Relaxed structures: PdGe

Superlattices of PdGe and CoGe were built with (010) interfaces. Each has n planes of Pd and then n of Co, and n was varied. Each stands free: its atoms and lattice relaxed, so the two kinds of layer share one in-plane lattice. The two pure crystals are given unstrained, in the same structure.

CoPdGe2 (Pmc21), 1 + 1 superlattice, relaxed in r2SCAN:
{"group": "Pmc2_1", "cell": {"a": 3.453, "b": 6.168, "c": 5.42}, "sites": [["Co", "2b", 0.5, 0.4545, 0.4954], ["Ge", "2a", 0, 0.3548, 0.1924], ["Ge", "2b", 0.5, 0.1942, 0.8138], ["Pd", "2a", 0, 0.063, 0.4984]]}

CoPdGe2 (Pmc21), 1 + 1 superlattice, relaxed in PBEsol:
{"group": "Pmc2_1", "cell": {"a": 3.389, "b": 6.131, "c": 5.458}, "sites": [["Co", "2b", 0.5, 0.449, 0.4937], ["Ge", "2a", 0, 0.3544, 0.1924], ["Ge", "2b", 0.5, 0.1957, 0.815], ["Pd", "2a", 0, 0.0633, 0.4989]]}

CoPdGe2 (P21/c), 2 + 2 superlattice, relaxed in PBEsol:
{"group": "P2_1/c", "cell": {"a": 6.733, "b": 6.089, "c": 5.526, "beta": 90.05}, "sites": [["Co", "4e", 0.3907, 0.6966, 0.4931], ["Ge", "4e", 0.14, 0.6007, 0.1881], ["Ge", "4e", 0.3915, 0.0558, 0.3076], ["Pd", "4e", 0.141, 0.1894, 0.9998]]}

CoGe (Pnma), relaxed in r2SCAN:
{"group": "Pnma", "cell": {"a": 5.351, "b": 3.149, "c": 6.091}, "sites": [["Co", "4c", 0.0033, 0.25, 0.7976], ["Ge", "4c", 0.1957, 0.25, 0.4328]]}
